Relaxed structures: InAl2AsSb2

Films of InAl2AsSb2 were cut with (010) or (100) faces. Each has the bulk's composition, and bare surfaces. Indices refer to the conventional cell of the ordered crystal (Imm2). The in-plane lattice was held at the bulk's, and all atoms relaxed.

The (100) surface of InAl2AsSb2 (Imm2), 10.8 Å film, relaxed in HSE06:
30
Lattice="6.1385 0 0 0 12.9592 0 0 0 21.6764" pbc="T T F"
Sb 4.744 4.212 6.219
Sb 4.744 8.747 6.219
As 4.56 0 6.297
Al 3.468 2.034 7.008
In 3.286 6.48 7.001
Al 3.468 10.925 7.008
In 5.878 0 8.62
Al 6.03 4.406 8.567
Al 6.03 8.554 8.567
Sb 1.456 2.237 8.682
As 1.246 6.48 8.662
Sb 1.456 10.723 8.682
As 4.373 0 10.838
Al 3.025 2.071 10.838
Sb 4.578 4.259 10.838
In 2.789 6.48 10.838
Sb 4.578 8.7 10.838
Al 3.025 10.888 10.838
Sb 1.456 2.237 12.994
As 1.246 6.48 13.014
Sb 1.456 10.723 12.994
In 5.878 0 13.056
Al 6.03 4.406 13.109
Al 6.03 8.554 13.109
Al 3.468 2.034 14.669
In 3.286 6.48 14.675
Al 3.468 10.925 14.669
As 4.56 0 15.379
Sb 4.744 4.212 15.457
Sb 4.744 8.747 15.457

The (100) surface of InAl2AsSb2 (Imm2), 10.8 Å film, relaxed in PBEsol:
30
Lattice="6.1169 0 0 0 12.9296 0 0 0 21.6764" pbc="T T F"
Sb 4.735 4.205 6.22
Sb 4.735 8.725 6.22
As 4.564 0 6.293
Al 3.476 2.026 7.041
In 3.292 6.465 7.04
Al 3.476 10.904 7.041
In 5.845 0 8.628
Al 5.995 4.4 8.571
Al 5.995 8.529 8.571
Sb 1.438 2.232 8.685
As 1.237 6.465 8.67
Sb 1.438 10.697 8.685
As 4.35 0 10.838
Al 3.005 2.065 10.838
Sb 4.555 4.249 10.838
In 2.775 6.465 10.838
Sb 4.555 8.68 10.838
Al 3.005 10.864 10.838
In 5.845 0 13.048
Sb 1.438 2.232 12.991
As 1.237 6.465 13.006
Sb 1.438 10.697 12.991
Al 5.995 4.4 13.105
Al 5.995 8.529 13.105
Al 3.476 2.026 14.635
In 3.292 6.465 14.637
Al 3.476 10.904 14.635
As 4.564 0 15.383
Sb 4.735 4.205 15.456
Sb 4.735 8.725 15.456

The (100) surface of InAl2AsSb2 (Imm2), 10.8 Å film, relaxed in r2SCAN:
30
Lattice="6.1424 0 0 0 12.9708 0 0 0 21.6764" pbc="T T F"
Sb 4.747 4.215 6.213
Sb 4.747 8.755 6.213
As 4.563 0 6.298
Al 3.472 2.034 6.996
In 3.286 6.485 6.997
Al 3.472 10.937 6.996
In 5.883 0 8.622
Al 6.034 4.413 8.565
Al 6.034 8.558 8.565
Sb 1.459 2.241 8.676
As 1.242 6.485 8.66
Sb 1.459 10.73 8.676
As 4.371 0 10.838
Al 3.027 2.071 10.838
Sb 4.58 4.262 10.838
In 2.789 6.485 10.838
Sb 4.58 8.709 10.838
Al 3.027 10.9 10.838
Sb 1.459 2.241 13.001
As 1.242 6.485 13.017
Sb 1.459 10.73 13.001
In 5.883 0 13.054
Al 6.034 4.413 13.111
Al 6.034 8.558 13.111
Al 3.472 2.034 14.681
In 3.286 6.485 14.68
Al 3.472 10.937 14.681
As 4.563 0 15.379
Sb 4.747 4.215 15.464
Sb 4.747 8.755 15.464
